ZrIr3Ge2Si2 (Pm)

This crystal was built from ZrNi3Ge2Si2 (Pm; itself made from NiSi by substitution) by replacing Ni by Ir.

How was it computed?
The geometry is from r2SCAN (our DFT code, 500 eV cutoff) under symmetry constraints. Values from the hybrid HSE06 (our DFT code), PBEsol (our DFT code) and the machine-learned potential MACE-MPA-0 follow a separate relaxation.

Computing times, on virtual CPUs of a shared AMD EPYC server
Method | k-points | One run
r2SCAN (our DFT code) | 6×9×7 | 2.4 min on 1 CPU
PBEsol (our DFT code) | 6×9×7 | 90 s on 1 CPU
mBEEF (VASP) | 6×9×7 | not given
r2SCAN+rVV10 (our DFT code) | 6×9×7 | 81 s on 1 CPU
HSE03+SOC (our DFT code) | 5×7×6 | 3.4 min on 16 CPUs
HSE06 (our DFT code) | 5×7×6 | 92 s on 4 CPUs
MACE-MPA-0 | n/a | under 1 s on 1 CPU
One run is the wall time to compute the 8-atom cell from scratch, at fixed geometry with those k-points, plus any analysis of its bands, orbitals and charges, which differs between methods.

A machine-learned potential finds that this structure, once disturbed, distorts and gains at least 34 meV per atom. HSE06 tends to make a metal's bands too wide and its moments too large, so a GGA is often nearer to measurement. The density of states is a broadened average over interpolated bands, and can be 20% or more from the value at the Fermi level itself.

Where are the atoms?
The crystal is monoclinic (Pm). Its primitive cell in POSCAR format:
ZrIr3Ge2Si2
1.0
0 -0.9329 -6.2236
-3.7536 0 0
0 5.7682 -0.0868
Si Ir Ge Zr
2 3 2 1
Direct
0.7842 0.5 0.5795
0.1866 0.5 0.9485
0.4983 0.5 0.2531
0.0306 0 0.6919
0.8237 0.5 0.9859
0.3056 0 0.4064
0.867 0 0.2663
0.504 0 0.8685

What does the calculation predict?
Method | Formation energy (eV/atom) | Volume per atom (Å³) | Bulk modulus (GPa) | Density of states at E_F (states/eV per atom)
r2SCAN | −0.449 | 16.88 | n/a | 0.41
HSE06 | −0.530 | 16.62 | n/a | 0.32
PBEsol | −0.448 | 16.32 | n/a | 0.50
MACE-MPA-0 | −0.465 | 16.93 | 135 | n/a

It has no band gap in r2SCAN, and the states at the Fermi level are mainly Ir d, Zr d and Ge p. It has none in HSE03+SOC or HSE06 either.

What is known of its stability?
At 0 K, MACE-MPA-0 finds it unstable, with imaginary vibration in a supercell of 64 atoms (down to 59i cm⁻¹).